Relaxed structures: CaPbF6

In CaPbF6 at 4 GPa, every Pb atom was replaced by Ge or Sn. Each began in the structure of CaPbF6, and the atoms and the lattice relaxed at 4 GPa within its symmetry.

CaPbF6 (Fm-3m), at 4 GPa, relaxed in SG4 (VASP):
{"group": "Fm-3m", "cell": {"a": 8.473}, "sites": [["Ca", "4a", 0, 0, 0], ["F", "24e", 0, 0, 0.2577], ["Pb", "4b", 0, 0, 0.5]]}

CaPbF6 (Fm-3m), at 4 GPa, relaxed in LDA (CP2K):
{"group": "Fm-3m", "cell": {"a": 8.313}, "sites": [["Ca", "4a", 0, 0, 0], ["F", "24e", 0, 0, 0.2591], ["Pb", "4b", 0, 0, 0.5]]}

CaGeF6 (Fm-3m), at 4 GPa, relaxed in r2SCAN (our DFT code):
{"group": "Fm-3m", "cell": {"a": 7.941}, "sites": [["Ca", "4a", 0, 0, 0], ["F", "24e", 0, 0, 0.2755], ["Ge", "4b", 0, 0, 0.5]]}

CaGeF6 (Fm-3m), at 4 GPa, relaxed in PBEsol (VASP):
{"group": "Fm-3m", "cell": {"a": 7.947}, "sites": [["Ca", "4a", 0, 0, 0], ["F", "24e", 0, 0, 0.2743], ["Ge", "4b", 0, 0, 0.5]]}

CaGeF6 (Fm-3m), at 4 GPa, relaxed in SG4 (VASP):
{"group": "Fm-3m", "cell": {"a": 7.967}, "sites": [["Ca", "4a", 0, 0, 0], ["F", "24e", 0, 0, 0.2748], ["Ge", "4b", 0, 0, 0.5]]}

CaGeF6 (Fm-3m), at 4 GPa, relaxed in LDA (CP2K):
{"group": "Fm-3m", "cell": {"a": 7.854}, "sites": [["Ca", "4a", 0, 0, 0], ["F", "24e", 0, 0, 0.275], ["Ge", "4b", 0, 0, 0.5]]}

CaSnF6 (Fm-3m), at 4 GPa, relaxed in r2SCAN (our DFT code):
{"group": "Fm-3m", "cell": {"a": 8.272}, "sites": [["Ca", "4a", 0, 0, 0], ["F", "24e", 0, 0, 0.2642], ["Sn", "4b", 0, 0, 0.5]]}

CaSnF6 (Fm-3m), at 4 GPa, relaxed in PBEsol (VASP):
{"group": "Fm-3m", "cell": {"a": 8.277}, "sites": [["Ca", "4a", 0, 0, 0], ["F", "24e", 0, 0, 0.2631], ["Sn", "4b", 0, 0, 0.5]]}

CaSnF6 (Fm-3m), at 4 GPa, relaxed in SG4 (VASP):
{"group": "Fm-3m", "cell": {"a": 8.299}, "sites": [["Ca", "4a", 0, 0, 0], ["F", "24e", 0, 0, 0.2635], ["Sn", "4b", 0, 0, 0.5]]}

CaSnF6 (Fm-3m), at 4 GPa, relaxed in LDA (CP2K):
{"group": "Fm-3m", "cell": {"a": 8.179}, "sites": [["Ca", "4a", 0, 0, 0], ["F", "24e", 0, 0, 0.2639], ["Sn", "4b", 0, 0, 0.5]]}
